Relaxed structures: Ag2InGaTe4

In Ag2InGaTe4, one Ga atom in 4 was replaced by Ge, Cd or Sn. All runs used one cell of 32 atoms, in which the atoms and the lattice relaxed.

Ge substituting for Ga in Ag2InGaTe4 (I-4), 1 in 4, spin-polarized, relaxed in LDA (VASP):
{"group": "I-4", "cell": {"a": 8.961, "c": 24.517}, "sites": [["Ag", "4e", 0, 0, 0.2509], ["Ag", "4f", 0, 0.5, 0.0013], ["Ag", "8g", 0.2485, 0.2501, 0.3749], ["Ga", "2a", 0, 0, 0], ["Ga", "2c", 0, 0.5, 0.25], ["Ga", "2d", 0, 0.5, 0.75], ["Ge", "2b", 0, 0, 0.5], ["In", "8g", 0.2464, 0.7517, 0.8739], ["Te", "8g", 0.0037, 0.2577, 0.3101], ["Te", "8g", 0.0038, 0.749, 0.5613], ["Te", "8g", 0.0049, 0.7579, 0.0602], ["Te", "8g", 0.0082, 0.256, 0.8089]]}

Cd substituting for Ga in Ag2InGaTe4 (I-4), 1 in 4, relaxed in LDA (VASP):
{"group": "I-4", "cell": {"a": 8.921, "c": 24.701}, "sites": [["Ag", "4e", 0, 0, 0.2548], ["Ag", "4f", 0, 0.5, 0.5006], ["Ag", "8g", 0.2441, 0.2455, 0.8734], ["Cd", "2b", 0, 0, 0.5], ["Ga", "2a", 0, 0, 0], ["Ga", "2c", 0, 0.5, 0.25], ["Ga", "2d", 0, 0.5, 0.75], ["In", "8g", 0.2451, 0.7489, 0.8748], ["Te", "8g", 0.0043, 0.2519, 0.8069], ["Te", "8g", 0.0046, 0.7562, 0.0597], ["Te", "8g", 0.0052, 0.2604, 0.3117], ["Te", "8g", 0.0078, 0.7467, 0.5638]]}

Sn substituting for Ga in Ag2InGaTe4 (I-4), 1 in 4, spin-polarized, relaxed in LDA (VASP):
{"group": "I-4", "cell": {"a": 8.984, "c": 24.707}, "sites": [["Ag", "4e", 0, 0, 0.254], ["Ag", "4f", 0, 0.5, 0.0024], ["Ag", "8g", 0.2454, 0.7522, 0.1265], ["Ga", "2a", 0, 0, 0], ["Ga", "2c", 0, 0.5, 0.25], ["Ga", "2d", 0, 0.5, 0.75], ["In", "8g", 0.2436, 0.7547, 0.8725], ["Sn", "2b", 0, 0, 0.5], ["Te", "8g", 0.0039, 0.2601, 0.3109], ["Te", "8g", 0.004, 0.7371, 0.5655], ["Te", "8g", 0.0043, 0.7583, 0.0602], ["Te", "8g", 0.0078, 0.253, 0.8067]]}
